Relaxed structures: Cu2HfAs2

In Cu2HfAs2, one As atom in 18 was replaced by Si or S. All runs used one cell of 45 atoms, in which the atoms and the lattice relaxed.

Cu2HfAs2 (P-3m1), relaxed in HSE06:
{"group": "P-3m1", "cell": {"a": 3.941, "c": 6.388}, "sites": [["As", "2d", "1/3", "2/3", 0.7604], ["Cu", "2d", "1/3", "2/3", 0.3703], ["Hf", "1a", 0, 0, 0]]}

Si substituting for As in Cu2HfAs2 (P-3m1), 1 in 18, relaxed in r2SCAN:
{"group": "R3m", "cell": {"a": 11.76, "c": 19.022}, "sites": [["As", "3a", 0, 0, 0.4748], ["As", "3a", 0, 0, 0.8077], ["As", "9b", 0.2213, 0.1106, 0.9708], ["As", "9b", 0.2217, 0.4434, 0.3021], ["As", "9b", 0.222, 0.4441, 0.9702], ["As", "18c", 0.0004, 0.3329, 0.8076], ["Cu", "3a", 0, 0, 0.0156], ["Cu", "3a", 0, 0, 0.3453], ["Cu", "3a", 0, 0, 0.6778], ["Cu", "9b", 0.2144, 0.1072, 0.1028], ["Cu", "9b", 0.222, 0.111, 0.765], ["Cu", "9b", 0.2221, 0.4442, 0.0997], ["Cu", "18c", 0.0003, 0.3341, 0.3447], ["Hf", "9b", 0.1081, 0.2161, 0.22], ["Hf", "9b", 0.1105, 0.5552, 0.2223], ["Hf", "9b", 0.1109, 0.2218, 0.889], ["Si", "3a", 0, 0, 0.1399]]}

Si substituting for As in Cu2HfAs2 (P-3m1), 1 in 18, relaxed in PBEsol:
{"group": "R3m", "cell": {"a": 11.708, "c": 18.734}, "sites": [["As", "3a", 0, 0, 0.4739], ["As", "3a", 0, 0, 0.8066], ["As", "9b", 0.2212, 0.1106, 0.9715], ["As", "9b", 0.2217, 0.4434, 0.3028], ["As", "9b", 0.222, 0.4439, 0.9709], ["As", "18c", 0.0002, 0.3342, 0.4735], ["Cu", "3a", 0, 0, 0.0134], ["Cu", "3a", 0, 0, 0.3429], ["Cu", "3a", 0, 0, 0.6753], ["Cu", "9b", 0.2154, 0.1077, 0.1043], ["Cu", "9b", 0.2221, 0.4441, 0.102], ["Cu", "9b", 0.2222, 0.4443, 0.434], ["Cu", "18c", 0.0003, 0.334, 0.3426], ["Hf", "9b", 0.1086, 0.2172, 0.2206], ["Hf", "9b", 0.1104, 0.5552, 0.2221], ["Hf", "9b", 0.1108, 0.2215, 0.8889], ["Si", "3a", 0, 0, 0.1397]]}

Si substituting for As in Cu2HfAs2 (P-3m1), 1 in 18, relaxed in HSE06:
{"group": "R3m", "cell": {"a": 11.811, "c": 19.142}, "sites": [["As", "3a", 0, 0, 0.476], ["As", "3a", 0, 0, 0.8091], ["As", "9b", 0.2213, 0.1106, 0.9695], ["As", "9b", 0.2217, 0.4434, 0.3011], ["As", "9b", 0.2221, 0.4442, 0.9691], ["As", "18c", 0.0004, 0.3328, 0.8087], ["Cu", "3a", 0, 0, 0.0155], ["Cu", "3a", 0, 0, 0.3461], ["Cu", "3a", 0, 0, 0.6786], ["Cu", "9b", 0.215, 0.1075, 0.1019], ["Cu", "9b", 0.2218, 0.1109, 0.7645], ["Cu", "9b", 0.2221, 0.4442, 0.0991], ["Cu", "18c", 0.0002, 0.3341, 0.3453], ["Hf", "9b", 0.1082, 0.2164, 0.22], ["Hf", "9b", 0.1105, 0.5553, 0.2224], ["Hf", "9b", 0.1111, 0.5555, 0.5556], ["Si", "3a", 0, 0, 0.141]]}

S substituting for As in Cu2HfAs2 (P-3m1), 1 in 18, relaxed in r2SCAN:
{"group": "R3m", "cell": {"a": 11.748, "c": 19.053}, "sites": [["As", "3a", 0, 0, 0.4744], ["As", "3a", 0, 0, 0.8075], ["As", "9b", 0.221, 0.1105, 0.9701], ["As", "9b", 0.2218, 0.1109, 0.3028], ["As", "9b", 0.2221, 0.4443, 0.3034], ["As", "18c", 0.0004, 0.3323, 0.1409], ["Cu", "3a", 0, 0, 0.0135], ["Cu", "3a", 0, 0, 0.3446], ["Cu", "3a", 0, 0, 0.6782], ["Cu", "9b", 0.2198, 0.1099, 0.0986], ["Cu", "9b", 0.2217, 0.1108, 0.4323], ["Cu", "9b", 0.2218, 0.4437, 0.4332], ["Cu", "18c", 0.0006, 0.3335, 0.0116], ["Hf", "9b", 0.1084, 0.5542, 0.8901], ["Hf", "9b", 0.1103, 0.5552, 0.5549], ["Hf", "9b", 0.1111, 0.5556, 0.222], ["S", "3a", 0, 0, 0.1443]]}

S substituting for As in Cu2HfAs2 (P-3m1), 1 in 18, relaxed in PBEsol:
{"group": "R3m", "cell": {"a": 11.689, "c": 18.775}, "sites": [["As", "3a", 0, 0, 0.474], ["As", "3a", 0, 0, 0.8067], ["As", "9b", 0.2208, 0.1104, 0.9712], ["As", "9b", 0.222, 0.111, 0.3037], ["As", "9b", 0.2221, 0.4441, 0.3036], ["As", "18c", 0.0013, 0.3346, 0.8067], ["Cu", "3a", 0, 0, 0.0129], ["Cu", "3a", 0, 0, 0.3429], ["Cu", "3a", 0, 0, 0.6759], ["Cu", "9b", 0.2166, 0.1083, 0.1018], ["Cu", "9b", 0.2218, 0.1109, 0.4345], ["Cu", "9b", 0.2219, 0.4439, 0.4346], ["Cu", "18c", 0.0003, 0.3335, 0.0094], ["Hf", "9b", 0.1105, 0.5552, 0.8896], ["Hf", "9b", 0.1106, 0.5553, 0.5549], ["Hf", "9b", 0.1107, 0.5553, 0.222], ["S", "3a", 0, 0, 0.1436]]}

S substituting for As in Cu2HfAs2 (P-3m1), 1 in 18, relaxed in HSE06:
{"group": "R3m", "cell": {"a": 11.794, "c": 19.189}, "sites": [["As", "3a", 0, 0, 0.4759], ["As", "3a", 0, 0, 0.8088], ["As", "9b", 0.2214, 0.1107, 0.9691], ["As", "9b", 0.2216, 0.1108, 0.3017], ["As", "9b", 0.2222, 0.1111, 0.6357], ["As", "18c", 0.0005, 0.3323, 0.142], ["Cu", "3a", 0, 0, 0.0123], ["Cu", "3a", 0, 0, 0.3458], ["Cu", "3a", 0, 0, 0.6792], ["Cu", "9b", 0.2209, 0.1104, 0.0977], ["Cu", "9b", 0.2214, 0.1107, 0.4316], ["Cu", "9b", 0.2219, 0.4438, 0.4325], ["Cu", "18c", 0.0008, 0.3337, 0.0123], ["Hf", "9b", 0.108, 0.554, 0.8903], ["Hf", "9b", 0.1102, 0.5551, 0.5549], ["Hf", "9b", 0.1109, 0.5554, 0.2219], ["S", "3a", 0, 0, 0.1462]]}
